Ba4CdO5 (I4/m)

This crystal was built from Ba4SrO5 (I4/m) by replacing Sr by Cd.

Method
Our DFT code relaxed the cell in HSE06, with our DFT code's soft PAW datasets, plane waves to 420 eV, Gaussian smearing of 0.02 eV. That geometry also served for the hybrid B3LYP+SOC (our DFT code). A copy was also relaxed with r2SCAN (our DFT code) and the machine-learned potential MACE-MPA-0.

Computing times, on virtual CPUs of a shared AMD EPYC server
Method | k-points | One run
HSE06 (our DFT code) | 6×6×6 | 45 s on 6 CPUs
r2SCAN (our DFT code) | 6×6×6 | 53 s on 1 CPU
SCAN+rVV10 (VASP) | 6×6×6 | not given
rSCAN (VASP) | 6×6×6 | not given
B3LYP+SOC (our DFT code) | 3×3×3 | 2.5 min on 2 CPUs
MACE-MPA-0 | n/a | under 1 s on 1 CPU
One run is the wall time to compute the 10-atom cell from scratch, at fixed geometry with those k-points, plus any analysis of its bands, orbitals and charges, which differs between methods.

A machine-learned potential finds that this structure, once disturbed, distorts and gains at least 18 meV per atom. B3LYP is a global hybrid with parameters that were fitted to molecules.

Structure
The crystal is tetragonal (I4/m). Its primitive cell in extended XYZ format, in Å:
10
Lattice="-4.2185 4.2185 2.7262 4.2185 -4.2185 2.7262 4.2185 4.2185 -2.7262" pbc="T T T"
O 0 0 2.726
O 6.106 0.768 0
O -1.888 3.45 2.726
O 0.768 2.331 0
O 3.45 1.888 2.726
Cd 0 0 0
Ba 3.343 1.743 0
Ba 0.876 2.476 2.726
Ba 1.743 5.094 0
Ba 2.476 -0.876 2.726

Ba has 6 O at 2.63 to 2.93 Å; Cd has 6 O at 2.45 to 2.73 Å.

Properties
Band gap (eV): HSE06 gives 3.48, r2SCAN gives 2.66, B3LYP+SOC gives 3.83
Formation energy (eV/atom): HSE06 gives −2.197, r2SCAN gives −2.397, MACE-MPA-0 gives −2.270
Volume per atom (Å³): HSE06 gives 19.41, r2SCAN gives 19.50, MACE-MPA-0 gives 20.19
Harmonic-mean electron mass (m_e): HSE06 gives 0.396, r2SCAN gives 0.420
Highest TO phonon at Γ (cm⁻¹): MACE-MPA-0 gives 317

In HSE06 the gap is direct.

Stability
At 0 K, PBEsol in our DFT code finds it unstable, with imaginary vibration at the zone centre (down to 153i cm⁻¹).